Crystal record: Hf3ZrIn2C2 (P-6m2)

This crystal was modelled from Hf3ZrIn2C2 (P3m1) by rearranging the Zr and Hf atoms into a pattern of space group P-6m2.

How was it computed?
r2SCAN: meta-GGA DFT (VASP), gave the structure
PBEsol: plane-wave DFT (Quantum ESPRESSO), relaxed for itself
PET-OMat-S: machine-learned potential, relaxed for itself

Computing times, on virtual CPUs of a shared Intel Xeon server
Method | k-points | One run
r2SCAN (VASP) | 12×12×1 | not given
PBEsol (Quantum ESPRESSO) | 12×12×1 | 16 min on 8 CPUs
PET-OMat-S | n/a | under 1 s on 1 CPU
One run is the wall time to compute the 16-atom cell from scratch, at fixed geometry with those k-points, plus any analysis of its bands, orbitals and charges, which differs between methods.

The formation energy's elemental references include diamond-cubic C. The density of states is a broadened average over interpolated bands, and can be 20% or more from the value at the Fermi level itself. The k-mesh alone can make changes of about 3% in the density of states, so its trend here is hardly resolved.

Where are the atoms?
data_Hf3ZrIn2C2
_symmetry_space_group_name_H-M 'P-6m2'
_symmetry_Int_Tables_number 187
_cell_length_a 3.322
_cell_length_b 3.322
_cell_length_c 29.701
_cell_angle_alpha 90
_cell_angle_beta 90
_cell_angle_gamma 120
loop_
_atom_site_label
_atom_site_fract_x
_atom_site_fract_y
_atom_site_fract_z
C1 0.3333 0.6667 0.1281
C2 0.3333 0.6667 0.3758
Zr1 0 0 0.0851
Hf1 0 0 0.4166
In1 0.6667 0.3333 0
In2 0.6667 0.3333 0.5
In3 0 0 0.2517
Hf2 0.6667 0.3333 0.335
Hf3 0.6667 0.3333 0.168

What is known of its stability?
At 0 K, PET-OMat-S finds no imaginary vibration in a supercell of 64 atoms.

What does the calculation predict?
Formation energy (eV/atom): r2SCAN gives −0.867, PBEsol gives −0.785, PET-OMat-S gives −0.745
Volume per atom (Å³): r2SCAN gives 17.74, PBEsol gives 17.40, PET-OMat-S gives 17.96
Bulk modulus (GPa): PET-OMat-S gives 121
Density of states within 0.4 eV of E_F (states/eV per atom): r2SCAN gives 0.28, PBEsol gives 0.30

It has no band gap in r2SCAN, and the states at the Fermi level are mainly Hf d and Zr d.